Computed properties of PbSn3Se2S2 (Cmmm)

This crystal was modelled from PbSn3Se4 (Cmmm) by replacing 50% of the Se by S in an ordered pattern.

r2SCAN: meta-GGA DFT (our DFT code), gave the structure
HSE06: hybrid DFT (PySCF), at the r2SCAN geometry
PBEsol: plane-wave DFT (our DFT code), relaxed for itself
PET-OMat-S: machine-learned potential, relaxed for itself

Computing times, on virtual CPUs of a shared AMD EPYC server
Method | k-points | One run
r2SCAN (our DFT code) | 4×4×6 | 44 s on 1 CPU
r2SCAN (GPAW) | 4×4×6 | not given
PBEsol (our DFT code) | 4×4×6 | 24 s on 1 CPU
LAK (VASP) | 4×4×6 | not given
HSE06 (PySCF) | 2×2×4 | not given
HISS+SOC (our DFT code) | 2×2×4 | 2.9 min on 2 CPUs
PET-OMat-S | n/a | under 1 s on 1 CPU
One run is the wall time to compute the 8-atom cell from scratch, at fixed geometry with those k-points, plus any analysis of its bands, orbitals and charges, which differs between methods. Semilocal runs correct the energies, forces and stresses of HISS+SOC (our DFT code) for a coarse k-mesh, and a single run's time leaves them out.

A machine-learned potential finds that this structure, once disturbed, distorts and gains at least 12 meV per atom. Spin-orbit coupling is left out of the properties listed below, though the crystal holds Pb. The formation energy's elemental references include the S8 molecule.

The crystal is orthorhombic (Cmmm). Its primitive cell in extended XYZ format, in Å:
8
Lattice="4.2174 -5.9513 0 4.2174 5.9513 0 0 0 4.22" pbc="T T T"
Se 2.156 0 2.11
Se 6.279 0 2.11
S 4.217 -2.943 0
S 4.217 2.943 0
Sn 4.217 0 0
Sn 2.109 2.976 2.11
Sn 2.109 -2.976 2.11
Pb 0 0 0

Pb has 2 S at 3.01 and 4 Se at 3.02 Å.

Property | r2SCAN | HSE06 | PBEsol | PET-OMat-S
Band gap (eV) | 0.00 | 0.26 | 0.00 | n/a
Formation energy (eV/atom) | −0.459 | n/a | −0.465 | −0.444
Volume per atom (Å³) | 26.48 | n/a | 25.52 | 26.96
Bulk modulus (GPa) | n/a | n/a | 58 | 47
Shear modulus (GPa) | n/a | n/a | 32 | 24
Debye temperature from elasticity (K) | n/a | n/a | 252 | 219

It has no band gap in r2SCAN. It has none in HISS+SOC either.

The polar vibrations of monochalcogenides of Ge, Sn or Pb are sensitive to the pseudopotential, the basis and, with a narrow gap or none, the k-mesh. Under one functional, two programs can differ on them by tens of cm⁻¹, and even on whether the cell is stable, so a difference between methods needn't come from the functional. At 0 K, r2SCAN finds it unstable, with imaginary vibration at the zone centre (down to 114i cm⁻¹), though SOGGA11 in the program VASP finds no imaginary vibration at the zone centre.